Crystal record: V4B6O15 (R3)

The starting structure is that of Al4B6O15 (R3), with Al replaced by V.

Method
VASP relaxed the atoms and the lattice in PBE+U, with PBE PAW potentials (B, O, V_pv), a 520 eV cutoff, Gaussian smearing of 0.05 eV, U = 3.25 eV on V d and 4×4×4 k-points along the computed cell's own vectors. r2SCAN was run once at that geometry, with no U, from the same starting spins. The spins are collinear and spin–orbit coupling is left out, so no moment has an orbital part. An atom's moment is the part within a sphere round it, so the atoms' moments needn't add up to the cell's. In a test, such moments on V to Ni lay typically 0.2 to 0.4 μB from measured ordered moments. In a test, a search of spin orders like the one below ended with antiparallel spins for three in four known antiferromagnets, and with parallel ones for seven in eight ferromagnets.

Computing times, on virtual CPUs of a shared Intel Xeon server
Method | k-points | Work | Runs | Total CPU time
PBE+U (VASP) | 4×4×4 | 1 cell of 25 atoms, relaxed | 6 | 7.3 h
r2SCAN (VASP) | 4×4×4 | 1 cell of 25 atoms, fixed geometry | 1 | 55 min
A total includes any relaxation, mostly from another method's geometry, and further runs for band edges, spin states, other properties or references, whose cells and meshes can differ.

The PBE+U formation energy is against the pure elements, each relaxed by the same method but with no U on V. It includes the fitted corrections of Wang et al. (2021) that the Materials Project uses: −0.687 eV for each O and −1.700 eV for each V. In a test on known compounds, such values lay typically 0.05 eV per atom from measured enthalpies, and over 0.18 in one case of ten. It doesn't show whether the crystal is stable against other compounds.

Structure
The crystal is trigonal (R3). Its 25-atom cell in POSCAR format:
V4B6O15
1.0
6.1386 3.5441 2.2393
-6.1386 3.5441 2.2393
0 -7.0882 2.2393
B O V
6 15 4
Direct
0.7263 0.8167 0.4974
0.4974 0.7263 0.8167
0.8167 0.4974 0.7263
0.4824 0.4042 0.1472
0.1472 0.4824 0.4042
0.4042 0.1472 0.4824
0.4793 0.9166 0.8883
0.6003 0.3124 0.5112
0.3124 0.5112 0.6003
0.5112 0.6003 0.3124
0.9166 0.8883 0.4793
0.704 0.7571 0.9591
0.7571 0.9591 0.704
0.1846 0.9988 0.271
0.9988 0.271 0.1846
0.271 0.1846 0.9988
0.6605 0.4239 0.1225
0.4239 0.1225 0.6605
0.1225 0.6605 0.4239
0.9591 0.704 0.7571
0.8883 0.4793 0.9166
0.1973 0.9161 0.7126
0.7126 0.1973 0.9161
0.9161 0.7126 0.1973
0.9922 0.9922 0.9922

Spin moments in μB, in the same order of atoms:
PBE+U: 0.00 0.00 0.00 0.01 0.01 0.01 −0.02 0.00 0.00 0.00 −0.02 0.01 0.01 −0.01 −0.01 −0.01 −0.01 −0.01 −0.01 0.01 −0.02 1.89 1.89 1.89 −1.85
r2SCAN: 0.01 0.01 0.01 0.01 0.01 0.01 −0.02 0.00 0.00 0.00 −0.02 0.01 0.01 −0.02 −0.02 −0.02 0.00 0.00 0.00 0.01 −0.02 1.83 1.83 1.83 −1.78

Results
Property | Method and value
Net spin moment of the 25-atom cell | PBE+U gives 4.00 μB, r2SCAN gives 4.00 μB
Formation energy | PBE+U gives −2.713 eV/atom
Volume | PBE+U gives 11.69 Å³ per atom

In PBE+U the state given has antiparallel spins that don't cancel, and a gap at the computed k-points. Its spins started with sizes of 3 μB on V. The crystal was first relaxed from a start with parallel spins, and two other patterns of signs were then tried at that geometry. The lower lay 14 meV per atom of V below the first state, so it was relaxed in its turn and is the one given. The first had parallel spins, with a net moment of 8.00 μB for this cell. An order that wasn't tried may lie lower. The relaxation kept the symmetry of the atoms and their starting spins. Any distortions of under 0.02 Å were then averaged out.